Relaxed structures: WSi2

Films of WSi2 with (0001) faces were cut to different thicknesses. Each has the bulk's composition, and bare surfaces. The in-plane lattice was held at the bulk's, and all atoms relaxed.

The (0001) surface of WSi2 (P6222), 4.4 Å film, relaxed in PBEsol (GPAW):
6
Lattice="4.5826 0 0 -2.2913 3.9686 0 0 0 15.2018" pbc="T T F"
Si 1.167 0.649 6.398
Si 1.124 3.32 6.398
W -1.146 1.984 6.632
W 2.291 0 8.57
Si -0.021 1.335 8.804
Si 2.313 2.633 8.804

The (0001) surface of WSi2 (P6222), 6.6 Å film, relaxed in PBEsol (GPAW):
9
Lattice="4.5826 0 0 -2.2913 3.9686 0 0 0 17.4036" pbc="T T F"
Si 1.184 0.663 6.429
Si 1.108 3.306 6.429
W -1.146 1.984 6.684
W 2.291 0 8.702
Si 0 1.242 8.702
Si 2.291 2.727 8.702
W 1.146 1.984 10.72
Si 3.399 0.663 10.974
Si -1.108 3.306 10.974

The (0001) surface of WSi2 (P6222), 8.8 Å film, relaxed in PBEsol (GPAW):
12
Lattice="4.5826 0 0 -2.2913 3.9686 0 0 0 19.6054" pbc="T T F"
Si 1.199 0.652 6.434
Si 1.093 3.317 6.434
W -1.146 1.984 6.7
W 2.291 0 8.74
Si 0.014 1.261 8.703
Si 2.277 2.708 8.703
Si 3.484 0.618 10.902
W 1.146 1.984 10.865
Si -1.192 3.351 10.902
W -1.146 1.984 12.906
Si 1.164 0.712 13.172
Si 1.128 3.256 13.172

The (0001) surface of WSi2 (P6222), 11.0 Å film, relaxed in PBEsol (GPAW):
15
Lattice="4.5826 0 0 -2.2913 3.9686 0 0 0 21.8072" pbc="T T F"
Si 1.201 0.646 6.432
Si 1.091 3.322 6.432
W -1.146 1.984 6.699
Si 0.028 1.265 8.698
Si 2.263 2.703 8.698
W 2.291 0 8.75
Si 3.465 0.645 10.904
W 1.146 1.984 10.904
Si -1.174 3.323 10.904
Si 1.082 0.657 13.11
W -1.146 1.984 13.057
Si 1.209 3.312 13.11
W 2.291 0 15.109
Si -0.041 1.363 15.375
Si 2.332 2.606 15.375
